Relaxed structures: Ti4WRu3

In Ti4WRu3, every Ti atom was replaced by Mo or Ta. Each began in the structure of Ti4WRu3, and the atoms and the lattice relaxed within its symmetry.

Ti4WRu3 (P4/mmm), relaxed in AM05 (VASP):
{"group": "P4/mmm", "cell": {"a": 3.053, "c": 12.366}, "sites": [["Ru", "1d", 0.5, 0.5, 0.5], ["Ru", "2h", 0.5, 0.5, 0.2553], ["Ti", "2g", 0, 0, 0.1306], ["Ti", "2g", 0, 0, 0.3766], ["W", "1c", 0.5, 0.5, 0]]}

Ti4WRu3 (P4/mmm), relaxed in mBEEF (VASP):
{"group": "P4/mmm", "cell": {"a": 3.068, "c": 12.426}, "sites": [["Ru", "1d", 0.5, 0.5, 0.5], ["Ru", "2h", 0.5, 0.5, 0.2559], ["Ti", "2g", 0, 0, 0.1308], ["Ti", "2g", 0, 0, 0.3761], ["W", "1c", 0.5, 0.5, 0]]}

Mo4WRu3 (P4/mmm), unstable to distortion according to a learned potential, relaxed in PBEsol (our DFT code):
{"group": "P4/mmm", "cell": {"a": 3.188, "c": 11.663}, "sites": [["Mo", "2g", 0, 0, 0.1295], ["Mo", "2g", 0, 0, 0.3865], ["Ru", "1d", 0.5, 0.5, 0.5], ["Ru", "2h", 0.5, 0.5, 0.2596], ["W", "1c", 0.5, 0.5, 0]]}

Mo4WRu3 (P4/mmm), unstable to distortion according to a learned potential, relaxed in AM05 (VASP):
{"group": "P4/mmm", "cell": {"a": 3.177, "c": 11.641}, "sites": [["Mo", "2g", 0, 0, 0.1294], ["Mo", "2g", 0, 0, 0.3866], ["Ru", "1d", 0.5, 0.5, 0.5], ["Ru", "2h", 0.5, 0.5, 0.2595], ["W", "1c", 0.5, 0.5, 0]]}

Mo4WRu3 (P4/mmm), unstable to distortion according to a learned potential, relaxed in mBEEF (VASP):
{"group": "P4/mmm", "cell": {"a": 3.181, "c": 11.695}, "sites": [["Mo", "2g", 0, 0, 0.1287], ["Mo", "2g", 0, 0, 0.3891], ["Ru", "1d", 0.5, 0.5, 0.5], ["Ru", "2h", 0.5, 0.5, 0.259], ["W", "1c", 0.5, 0.5, 0]]}

Ta4WRu3 (P4/mmm), relaxed in AM05 (VASP):
{"group": "P4/mmm", "cell": {"a": 3.17, "c": 12.463}, "sites": [["Ru", "1d", 0.5, 0.5, 0.5], ["Ru", "2h", 0.5, 0.5, 0.2557], ["Ta", "2g", 0, 0, 0.125], ["Ta", "2g", 0, 0, 0.3769], ["W", "1c", 0.5, 0.5, 0]]}

Ta4WRu3 (P4/mmm), relaxed in mBEEF (VASP):
{"group": "P4/mmm", "cell": {"a": 3.163, "c": 12.457}, "sites": [["Ru", "1d", 0.5, 0.5, 0.5], ["Ru", "2h", 0.5, 0.5, 0.2562], ["Ta", "2g", 0, 0, 0.1238], ["Ta", "2g", 0, 0, 0.3768], ["W", "1c", 0.5, 0.5, 0]]}

Mo4WRu3 (P4/mmm), held on the lattice of Ti4WRu3, relaxed in r2SCAN (our DFT code):
{"group": "P4/mmm", "cell": {"a": 3.077, "c": 12.501}, "sites": [["Mo", "2g", 0, 0, 0.1237], ["Mo", "2g", 0, 0, 0.3769], ["Ru", "1d", 0.5, 0.5, 0.5], ["Ru", "2h", 0.5, 0.5, 0.2549], ["W", "1c", 0.5, 0.5, 0]]}

Mo4WRu3 (P4/mmm), held on the lattice of Ti4WRu3, relaxed in PBEsol (our DFT code):
{"group": "P4/mmm", "cell": {"a": 3.058, "c": 12.396}, "sites": [["Mo", "2g", 0, 0, 0.1238], ["Mo", "2g", 0, 0, 0.3771], ["Ru", "1d", 0.5, 0.5, 0.5], ["Ru", "2h", 0.5, 0.5, 0.2518], ["W", "1c", 0.5, 0.5, 0]]}

Mo4WRu3 (P4/mmm), held on the lattice of Ti4WRu3, relaxed in AM05 (VASP):
{"group": "P4/mmm", "cell": {"a": 3.053, "c": 12.366}, "sites": [["Mo", "2g", 0, 0, 0.1238], ["Mo", "2g", 0, 0, 0.3773], ["Ru", "1d", 0.5, 0.5, 0.5], ["Ru", "2h", 0.5, 0.5, 0.252], ["W", "1c", 0.5, 0.5, 0]]}

Mo4WRu3 (P4/mmm), held on the lattice of Ti4WRu3, relaxed in mBEEF (VASP):
{"group": "P4/mmm", "cell": {"a": 3.068, "c": 12.427}, "sites": [["Mo", "2g", 0, 0, 0.1231], ["Mo", "2g", 0, 0, 0.3765], ["Ru", "1d", 0.5, 0.5, 0.5], ["Ru", "2h", 0.5, 0.5, 0.2553], ["W", "1c", 0.5, 0.5, 0]]}
